Relaxed structures: Fe6SnSi

In Fe6SnSi, every Sn atom was replaced by In or Pb. Each began in the structure of Fe6SnSi, and the atoms and the lattice relaxed within its symmetry.

Fe6SnSi (R-3m), spin-polarized, relaxed in WC (GPAW):
{"group": "R-3m", "cell": {"a": 4.057, "c": 19.996}, "sites": [["Fe", "6c", 0, 0, 0.1304], ["Fe", "6c", 0, 0, 0.2486], ["Fe", "6c", 0, 0, 0.3833], ["Si", "3b", 0, 0, 0.5], ["Sn", "3a", 0, 0, 0]]}

Fe6SnSi (R-3m), spin-polarized, relaxed in LAK (VASP) (doubtful):
{"group": "R-3m", "cell": {"a": 4.272, "c": 20.466}, "sites": [["Fe", "6c", 0, 0, 0.1315], ["Fe", "6c", 0, 0, 0.2503], ["Fe", "6c", 0, 0, 0.3847], ["Si", "3b", 0, 0, 0.5], ["Sn", "3a", 0, 0, 0]]}

Fe6InSi (R-3m), spin-polarized, relaxed in PBEsol (VASP):
{"group": "R-3m", "cell": {"a": 4.04, "c": 20.017}, "sites": [["Fe", "6c", 0, 0, 0.1301], ["Fe", "6c", 0, 0, 0.2488], ["Fe", "6c", 0, 0, 0.385], ["In", "3a", 0, 0, 0], ["Si", "3b", 0, 0, 0.5]]}

Fe6InSi (R-3m), spin-polarized, relaxed in WC (GPAW):
{"group": "R-3m", "cell": {"a": 4.06, "c": 20.08}, "sites": [["Fe", "6c", 0, 0, 0.1301], ["Fe", "6c", 0, 0, 0.2492], ["Fe", "6c", 0, 0, 0.3848], ["In", "3a", 0, 0, 0], ["Si", "3b", 0, 0, 0.5]]}

Fe6PbSi (R-3m), spin-polarized, relaxed in WC (GPAW):
{"group": "R-3m", "cell": {"a": 4.076, "c": 20.537}, "sites": [["Fe", "6c", 0, 0, 0.1309], ["Fe", "6c", 0, 0, 0.2459], ["Fe", "6c", 0, 0, 0.3878], ["Pb", "3a", 0, 0, 0], ["Si", "3b", 0, 0, 0.5]]}

Fe6PbSi (R-3m), spin-polarized, relaxed in LAK (VASP) (doubtful):
{"group": "R-3m", "cell": {"a": 4.293, "c": 21.305}, "sites": [["Fe", "6c", 0, 0, 0.1312], ["Fe", "6c", 0, 0, 0.2456], ["Fe", "6c", 0, 0, 0.3909], ["Pb", "3a", 0, 0, 0], ["Si", "3b", 0, 0, 0.5]]}
